MoRh2Zn (P4/mmm)

The starting structure is a calculated one from the Alexandria database (agm003186625).

r2SCAN: meta-GGA DFT (VASP), gave the structure
HSE06: hybrid DFT (VASP), at the r2SCAN geometry
PBEsol: plane-wave DFT (VASP), relaxed for itself
PET-OMAD-S: machine-learned potential, relaxed for itself

Computing times, on virtual CPUs of a shared Intel Xeon server
Method | k-points | One run
r2SCAN (VASP) | 13×13×5 | not given
r2SCAN (GPAW) | 13×13×5 | 4.5 min on 2 CPUs
PBEsol (VASP) | 13×13×5 | not given
r2SCAN+rVV10 (VASP) | 13×13×5 | not given
TM (VASP) | 13×13×5 | not given
HSE06 (VASP) | 12×12×6 | not given
HSEsol (VASP) | 12×12×6 | not given
PET-OMAD-S | n/a | under 1 s on 1 CPU
PBEsol+DMFT (w2dynamics) | 12×12×6 | not given
One run is the wall time to compute the 4-atom cell from scratch, at fixed geometry with those k-points, plus any analysis of its bands, orbitals and charges, which differs between methods. HSE06 (VASP) takes its exact exchange from every second k-point along each axis. HSEsol (VASP) takes its exact exchange from every second k-point along each axis. DMFT's k-points and times are for primitive cells, which can have fewer atoms, and one run covers its bands and all the iterations of its loop.

The Fermi velocity is from interpolated bands, which at times puts it 10 to 20% too low. HSE06 tends to make a metal's bands too wide and its moments too large, so a GGA is often nearer to measurement. The density of states is a broadened average over interpolated bands, and can be 20% or more from the value at the Fermi level itself.

data_MoRh2Zn
_symmetry_space_group_name_H-M 'P4/mmm'
_symmetry_Int_Tables_number 123
_cell_length_a 2.813
_cell_length_b 2.813
_cell_length_c 7.07
_cell_angle_alpha 90
_cell_angle_beta 90
_cell_angle_gamma 90
loop_
_atom_site_label
_atom_site_fract_x
_atom_site_fract_y
_atom_site_fract_z
Zn1 0 0 0.5
Mo1 0 0 0
Rh1 0.5 0.5 0.2568

Property | Method and value
Formation energy (eV/atom) | r2SCAN gives −0.337, PBEsol gives −0.323, PET-OMAD-S gives −0.316
Volume per atom (Å³) | r2SCAN gives 13.99, PBEsol gives 13.76, PET-OMAD-S gives 13.73
Bulk modulus (GPa) | PBEsol gives 238, PET-OMAD-S gives 218
Density of states at E_F (states/eV per atom) | r2SCAN gives 0.58, HSE06 gives 0.42, PBEsol gives 0.60
Shear modulus (GPa) | PBEsol gives 116, PET-OMAD-S gives 108
Debye temperature from elasticity (K) | PBEsol gives 449, PET-OMAD-S gives 432
Highest phonon at Γ (cm⁻¹) | PBEsol gives 250, PET-OMAD-S gives 237
Mean Fermi velocity (10⁵ m/s) | r2SCAN gives 5.6, HSE06 gives 7.7, PBEsol gives 5.4

It has no band gap in r2SCAN, and the states at the Fermi level are mainly Rh d and Mo d. It has none in HSE06 or HSEsol either. Dynamical mean-field theory (PBEsol+DMFT in w2dynamics; U = 3.2 eV and J = 0.53 eV on Mo d; U = 4.5 eV and J = 0.67 eV on Rh d) describes the paramagnet at 600 K. Such results depend on U and J. The paramagnet is a Fermi liquid. It has a mass enhancement of 1.1 and no large unscreened d moment.

At 0 K, PBEsol finds no imaginary vibration at the zone centre.